Orthorhombic Ti2ZrNbO8 from first principles

Ti2ZrNbO8 was modelled from HfZrO4 (I-4m2; itself made from ZrO2 by substitution) by replacing 50% of the Zr by Ti in an ordered pattern, then replacing Ti by Nb, then replacing Hf by Ti.

Method
The geometry is from PBE (VASP, 520 eV cutoff) under symmetry constraints. Values from the machine-learned potential SevenNet-l3i5 follow a separate relaxation.

Computing times, on virtual CPUs of a shared server
Method | k-points | One run
PBE (VASP) | 6×5×6 | 3.3 min on 8 CPUs
r2SCAN (VASP) | 6×5×6 | 9.3 min on 8 CPUs
SevenNet-l3i5 | n/a | 1.1 s on 1 CPU
One run is the wall time to compute the 12-atom cell from scratch, at fixed geometry with those k-points, plus any analysis of its bands, orbitals and charges, which differs between methods.

PBE often misses the gap of magnetic compounds like this one. The spins were started parallel, and another order may lie lower.

Structure
The crystal is orthorhombic, C222 (No. 21), with a = 5.550 Å, b = 10.034 Å, c = 5.548 Å. Its sites are O 8l (0.245, 0.0484, 0.743), 4h (0, 0.2050, 1/2), 4g (0, 0.2875, 0); Nb 2d (0, 0, 1/2); Zr 2b (0, 1/2, 0); Ti 4k (1/4, 3/4, 0.247).

Properties
Method | Formation energy (eV/atom) | Spin moment per atom (μB) | Volume per atom (Å³) | Bulk modulus (GPa)
PBE | −3.020 | 0.05 | 12.87 | n/a
SevenNet-l3i5 | −2.940 | n/a | 13.06 | 162

It has no band gap in PBE, and the states at the Fermi level are mainly Ti d and Nb d.

Stability
At 0 K, SevenNet-l3i5 finds no imaginary vibration at the zone centre.